Tetragonal CsTlSe2 from first principles

CsTlSe2 was modelled from KTlSe2 (I4/mcm) by replacing K by Cs.

How was it computed?
We optimised the atoms and lattice with plane-wave HSE06 in VASP, keeping the symmetry. For comparison we relaxed it with r2SCAN (VASP) and the machine-learned potential PET-MAD-S 1.6.

Computing times, on virtual CPUs of a shared Intel Xeon server
Method | k-points | One run
HSE06 (VASP) | 2×2×2 | 4.1 min on 1 CPU
r2SCAN (VASP) | 5×5×5 | 4.2 min on 1 CPU
PET-MAD-S 1.6 | n/a | under 1 s on 1 CPU
One run is the wall time to compute the 8-atom cell from scratch, at fixed geometry with those k-points, plus any analysis of its bands, orbitals and charges, which differs between methods. Semilocal runs correct the energies, forces and stresses of HSE06 (VASP) for a coarse k-mesh, and a single run's time leaves them out.

Spin-orbit coupling is left out of the properties listed below, though the crystal holds Tl. The HSE06 k-mesh is coarse, which can put its gap about 0.1 eV off.

What does the calculation predict?
Property | Method and value
Band gap (eV) | HSE06 gives 2.04, r2SCAN gives 1.38
Formation energy (eV/atom) | HSE06 gives −0.754, r2SCAN gives −0.820, PET-MAD-S 1.6 gives −0.845
Volume per atom (Å³) | HSE06 gives 35.29, r2SCAN gives 34.90, PET-MAD-S 1.6 gives 34.82
Bulk modulus (GPa) | HSE06 gives 17, r2SCAN gives 19, PET-MAD-S 1.6 gives 20
Harmonic-mean electron mass (m_e) | r2SCAN gives 0.396
Harmonic-mean hole mass (m_e) | r2SCAN gives 0.66

In HSE06 the gap is direct; the valence edge is mainly Se p; the conduction edge is mainly Se p and Tl s. Local-orbital LDA in the program SIESTA disagrees on the volume per atom, giving 31.66 Å³.

What is known of its stability?
At 0 K, PBEsol in the program VASP finds no imaginary vibration at the zone centre.

Where are the atoms?
The crystal is tetragonal (I4/mcm). Its primitive cell in extended XYZ format, in Å:
8
Lattice="-4.3831 4.3831 3.6738 4.3831 -4.3831 3.6738 4.3831 4.3831 -3.6738" pbc="T T T"
Cs 0 0 1.837
Cs 0 0 5.511
Se 1.387 5.77 0
Se 2.996 -1.387 3.674
Se 2.996 1.387 0
Se 1.387 2.996 3.674
Tl 0 4.383 1.837
Tl 4.383 0 1.837